Crystal record: SrCr2F6 (P-31m)

SrCr2F6 was modelled from SrNi2F6 (P-31m) by replacing Ni by Cr.

How was it computed?
Our DFT code relaxed the cell in r2SCAN, with our DFT code's soft PAW datasets, plane waves to 500 eV, Gaussian smearing of 0.1 eV. A copy was also relaxed with PBEsol (our DFT code) and the machine-learned potential PET-OMat-S.

Computing times, on virtual CPUs of a shared AMD EPYC server
Method | k-points | One run
r2SCAN (our DFT code) | 7×7×6 | 84 s on 1 CPU
PBEsol (our DFT code) | 7×7×6 | 45 s on 1 CPU
r2SCAN+rVV10 (our DFT code) | 7×7×6 | 39 s on 1 CPU
PET-OMat-S | n/a | under 1 s on 1 CPU
PBEsol+DMFT (w2dynamics) | 8×8×8 | not given
One run is the wall time to compute the 9-atom cell from scratch, at fixed geometry with those k-points, plus any analysis of its bands, orbitals and charges, which differs between methods. DMFT's k-points and times are for primitive cells, which can have fewer atoms, and one run covers its bands and all the iterations of its loop.

A machine-learned potential finds that this structure, once disturbed, distorts and gains at least 28 meV per atom. r2SCAN often misses the gap of magnetic compounds like this one. Bulk SrCr2F6 was computed with parallel spins. At its relaxed geometry under PBEsol, the lower of two antiparallel starts ends within 15 meV per magnetic atom, so the true order is left open. A review of the runs doubts the highest phonon at Γ from r2SCAN (our DFT code), as the result may have an error that comes from the set-up or the analysis.

Where are the atoms?
The crystal is trigonal (P-31m). Its primitive cell in POSCAR format:
SrCr2F6
1.0
5.6136 0 0
-2.8068 4.8615 0
0 0 4.9145
F Cr Sr
6 2 1
Direct
0.3596 0 0.2841
0.6404 0 0.7159
0 0.3596 0.2841
0 0.6404 0.7159
0.6404 0.6404 0.2841
0.3596 0.3596 0.7159
0.3333 0.6667 0.5
0.6667 0.3333 0.5
0 0 0

What does the calculation predict?
Formation energy (eV/atom): r2SCAN gives −3.084, PBEsol gives −2.641
Spin moment per atom (μB): r2SCAN gives 0.89, PBEsol gives 0.89
Volume per atom (Å³): r2SCAN gives 14.90, PBEsol gives 14.72, PET-OMat-S gives 15.77
Highest TO phonon at Γ (cm⁻¹): r2SCAN gives 428, PBEsol gives 402, PET-OMat-S gives 405

It has no band gap in r2SCAN. The hybrid HSE06 in our DFT code has no result, as its electronic state failed the program's own checks. The hybrid HSE06 in the program VASP has no result, as it failed a test of convergence. Dynamical mean-field theory (PBEsol+DMFT in w2dynamics; U = 5.7 eV and J = 0.7 eV on Cr d; a static U of 12 eV on F p) describes the paramagnet at 600 K. Such results depend on U and J, and a gap is typically 0.6 eV off. The paramagnet is an insulator, whose states are 90% Cr d just below the gap and 94% just above. It has a gap of about 2.8 eV and unscreened d moments of up to 3.9 μB.

What is known of its stability?
At 0 K, r2SCAN finds it unstable, with imaginary vibration at the zone centre (down to 1843i cm⁻¹).